Relaxed structures: Na2MgPb

In Na2MgPb, every Na atom was replaced by Li, Cd or In. Each began in the structure of Na2MgPb, and the atoms and the lattice relaxed within its symmetry.

Na2MgPb (P63/mmc), relaxed in TPSS (VASP):
{"group": "P6_3/mmc", "cell": {"a": 5.141, "c": 10.226}, "sites": [["Mg", "2b", 0, 0, 0.25], ["Na", "4f", "1/3", "2/3", 0.5802], ["Pb", "2c", "1/3", "2/3", 0.25]]}

In2MgPb (P63/mmc), unstable to distortion according to a learned potential, relaxed in TPSS (VASP):
{"group": "P6_3/mmc", "cell": {"a": 5.174, "c": 9.931}, "sites": [["In", "4f", "1/3", "2/3", 0.5776], ["Mg", "2b", 0, 0, 0.25], ["Pb", "2c", "1/3", "2/3", 0.25]]}

In2MgPb (P63/mmc), held on the lattice of Na2MgPb, relaxed in PBEsol (GPAW):
{"group": "P6_3/mmc", "cell": {"a": 5.079, "c": 10.058}, "sites": [["In", "4f", "1/3", "2/3", 0.5758], ["Mg", "2b", 0, 0, 0.25], ["Pb", "2c", "1/3", "2/3", 0.25]]}
